Hexagonal Ti3V3GeSi2 from first principles

Ti3V3GeSi2 was modelled from Ti3Co3GeSi2 (P-6; itself made from TiCoSi by substitution) by replacing Co by V.

Method
Structure relaxed by PBEsol in the program VASP. Relaxed separately: the machine-learned potential SevenNet-0.

Computing times, on virtual CPUs of a shared server
Method | k-points | One run
PBEsol (VASP) | 6×6×9 | 4.3 min on 2 CPUs
SevenNet-0 | n/a | under 1 s on 1 CPU
One run is the wall time to compute the 9-atom cell from scratch, at fixed geometry with those k-points, plus any analysis of its bands, orbitals and charges, which differs between methods.

The density of states is a broadened average over interpolated bands, and can be 20% or more from the value at the Fermi level itself. The spins were started parallel, and another order may lie lower.

Properties
Property | PBEsol | SevenNet-0
Formation energy (eV/atom) | −0.623 | −0.642
Spin moment per atom (μB) | 0.16 | n/a
Volume per atom (Å³) | 14.29 | 14.60
Bulk modulus (GPa) | n/a | 161
Density of states at E_F (states/eV per atom) | 1.06 | n/a

It has no band gap in PBEsol, and the states at the Fermi level are mainly V d and Ti d. Local-orbital LDA in the program SIESTA disagrees on the spin moment per atom, giving 0.00 μB.

Stability
At 0 K, SevenNet-0 finds no imaginary vibration in a supercell of 18 atoms.

Structure
Hexagonal, P-6 (No. 174), with a = 6.672 Å, c = 3.336 Å
Si 1c (1/3, 2/3, 0), 1f (2/3, 1/3, 1/2)
Ti 3k (0.0666, 0.3401, 1/2)
V 3j (0.6636, 0.0746, 0)
Ge 1a (0, 0, 0)